Relaxed structures: Cs4RbCuSb2

Films of Cs4RbCuSb2 were cut with (10-10) or (11-20) faces. Each has the bulk's composition, and bare surfaces. Indices refer to the conventional cell of the ordered crystal (R-3m). The in-plane lattice was held at the bulk's, and all atoms relaxed.

Cs4RbCuSb2 (R-3m), relaxed in r2SCAN+rVV10:
{"group": "R-3m", "cell": {"a": 6.371, "c": 29.095}, "sites": [["Cs", "6c", 0, 0, 0.1427], ["Cs", "6c", 0, 0, 0.2844], ["Cu", "3b", 0, 0, 0.5], ["Rb", "3a", 0, 0, 0], ["Sb", "6c", 0, 0, 0.4147]]}

The (10-10) surface of Cs4RbCuSb2 (R-3m), 9.1 Å film, relaxed in r2SCAN+rVV10:
40
Lattice="29.0766 0 0 0 6.3702 0 0 0 20.3173" pbc="T T F"
Cs 21.449 3.185 4.177
Cs 24.064 0 5.371
Rb 7.299 3.185 5.793
Cs 28.63 3.185 5.978
Cs 3.407 3.185 6.256
Cs 11.278 0 6.744
Sb 25.12 3.185 6.903
Cs 16.448 3.185 7.051
Cu 22.652 3.185 7.281
Sb 20.162 3.185 7.444
Cu 4.214 0 7.73
Sb 6.749 0 7.679
Sb 1.676 0 7.766
Sb 12.807 3.185 8.379
Rb 21.634 0 8.709
Cs 26.804 0 8.726
Cs 9.067 3.185 9.203
Cs 16.529 0 9.637
Cs 4.935 3.185 9.751
Rb 0 3.185 10.159
Cu 14.538 3.185 10.159
Cs 24.142 3.185 10.567
Cs 12.548 0 10.68
Cs 20.01 3.185 11.114
Cs 2.272 0 11.591
Rb 7.443 0 11.609
Sb 16.269 3.185 11.939
Sb 22.328 0 12.638
Cu 24.863 0 12.587
Sb 27.4 0 12.551
Sb 8.915 3.185 12.874
Cu 6.425 3.185 13.037
Cs 12.628 3.185 13.266
Sb 3.956 3.185 13.414
Cs 17.798 0 13.573
Cs 25.67 3.185 14.061
Cs 0.447 3.185 14.339
Rb 21.778 3.185 14.524
Cs 5.013 0 14.946
Cs 7.627 3.185 16.14

The (11-20) surface of Cs4RbCuSb2 (R-3m), 12.7 Å film, relaxed in r2SCAN:
32
Lattice="10.4939 -0.0133 0 -3.9551 10.4541 0 0 0 22.5054" pbc="T T F"
Cs 0.556 2.047 5.759
Cs 5.983 8.394 5.759
Cs 4.585 3.24 6.371
Cs 1.954 7.201 6.371
Cu 5.247 -0.007 6.812
Sb 7.597 0.883 6.836
Sb -1.058 9.557 6.836
Rb -1.978 5.227 6.943
Rb 0 0 9.074
Sb 0.978 4.24 9.124
Sb 5.56 6.201 9.124
Cu 3.269 5.22 9.249
Cs 3.812 1.385 9.821
Cs 2.727 9.056 9.821
Cs 7.836 3.009 9.986
Cs -1.297 7.432 9.986
Cs 0.68 2.205 12.52
Cs 5.859 8.236 12.52
Cs 4.704 3.829 12.684
Cs 1.834 6.612 12.684
Cu 5.247 -0.007 13.256
Sb 7.538 0.974 13.381
Rb -1.978 5.227 13.431
Sb -0.999 9.467 13.381
Rb 0 0 15.562
Sb 0.919 4.33 15.669
Cu 3.269 5.22 15.693
Sb 5.62 6.11 15.669
Cs 3.932 1.974 16.135
Cs 2.607 8.467 16.135
Cs 7.96 3.167 16.746
Cs -1.421 7.274 16.746

The (11-20) surface of Cs4RbCuSb2 (R-3m), 12.7 Å film, relaxed in PBEsol:
32
Lattice="10.3395 0.0001 0 -3.8838 10.2657 0 0 0 22.5054" pbc="T T F"
Cs 0.569 2.005 5.858
Cs 5.887 8.26 5.858
Cs 4.551 3.208 6.466
Cs 1.905 7.058 6.466
Cu 5.17 0 6.905
Sb 7.506 0.889 6.92
Sb -1.051 9.377 6.92
Rb -1.942 5.133 6.969
Rb 0 0 9.136
Sb 0.951 4.152 9.158
Sb 5.505 6.113 9.158
Cu 3.228 5.133 9.277
Cs 3.737 1.35 9.855
Cs 2.718 8.915 9.855
Cs 7.727 2.977 10.008
Cs -1.271 7.289 10.008
Cs 0.671 2.156 12.497
Cs 5.785 8.11 12.497
Cs 4.66 3.783 12.65
Cs 1.795 6.483 12.65
Cu 5.17 0 13.228
Sb 7.446 0.981 13.348
Sb -0.991 9.285 13.348
Rb -1.942 5.133 13.369
Rb 0 0 15.537
Sb 0.891 4.244 15.585
Cu 3.228 5.133 15.6
Sb 5.565 6.022 15.585
Cs 3.846 1.925 16.039
Cs 2.609 8.341 16.039
Cs 7.829 3.127 16.647
Cs -1.373 7.138 16.647

The (11-20) surface of Cs4RbCuSb2 (R-3m), 12.7 Å film, relaxed in r2SCAN+rVV10:
32
Lattice="10.3666 -0.0103 0 -3.9042 10.3197 0 0 0 22.5054" pbc="T T F"
Cs 0.572 2.02 5.802
Cs 5.89 8.289 5.802
Cs 4.492 3.223 6.438
Cs 1.971 7.087 6.438
Cu 5.183 -0.005 6.845
Sb 7.512 0.911 6.884
Sb -1.049 9.399 6.884
Rb -1.952 5.16 6.962
Rb 0 0 9.128
Sb 0.963 4.155 9.155
Sb 5.499 6.154 9.155
Cu 3.231 5.155 9.309
Cs 3.785 1.357 9.846
Cs 2.678 8.952 9.846
Cs 7.729 2.999 10.012
Cs -1.266 7.311 10.012
Cs 0.686 2.151 12.494
Cs 5.777 8.158 12.494
Cs 4.63 3.793 12.659
Cs 1.832 6.517 12.659
Cu 5.183 -0.005 13.196
Sb 7.452 0.995 13.35
Sb -0.989 9.315 13.35
Rb -1.952 5.16 13.377
Rb 0 0 15.543
Sb 0.903 4.239 15.622
Sb 5.56 6.071 15.622
Cu 3.231 5.155 15.66
Cs 3.923 1.927 16.067
Cs 2.539 8.383 16.067
Cs 7.842 3.13 16.704
Cs -1.38 7.18 16.704
